Computed properties of Al3B2P2As3 (R3m)

The starting structure is that of AlAs (F-43m), with 2/5 of the Al replaced by B and 2/5 of the As replaced by P in one ordered arrangement.

PBE: plane-wave DFT (VASP), gave the structure
MACE-MPA-0: machine-learned potential, relaxed for itself

Computing times, on virtual CPUs of a shared server
Method | k-points | One run
PBE (VASP) | 8×8×8 | 2.5 min on 1 CPU
MACE-MPA-0 | n/a | under 1 s on 1 CPU
One run is the wall time to compute the 10-atom cell from scratch, at fixed geometry with those k-points, plus any analysis of its bands, orbitals and charges, which differs between methods.

The formation energy's elemental references include orthorhombic P.

Property | PBE | MACE-MPA-0
Band gap (eV) | 0.62 | n/a
Formation energy (eV/atom) | −0.188 | −0.151
Volume per atom (Å³) | 18.67 | 18.80
Bulk modulus (GPa) | n/a | 80
Harmonic-mean hole mass (m_e) | 0.29 | n/a

In PBE the gap is direct; the valence edge is mainly As p; the conduction edge is mainly B s and As s.

At 0 K, MACE-MPA-0 finds no imaginary vibration in a supercell of 40 atoms.

The crystal is trigonal (R3m). Its primitive cell in JSON:
{"lattice_angstrom": [[0.443, -3.1965, -1.8631], [-0.443, 3.1965, -1.8631], [15.2286, 3.1964, 1.8631]], "species": ["B", "B", "Al", "Al", "Al", "P", "P", "As", "As", "As"], "fractional": [[0.2027, 0.6014, 0.8041], [0.8047, 0.4024, 0.2071], [0.0023, 0.0012, 0.0035], [0.4009, 0.2005, 0.6014], [0.5945, 0.7972, 0.3917], [0.6962, 0.8481, 0.5442], [0.8894, 0.4447, 0.3341], [0.2925, 0.6462, 0.9387], [0.5078, 0.2539, 0.7617], [0.109, 0.0545, 0.1635]]}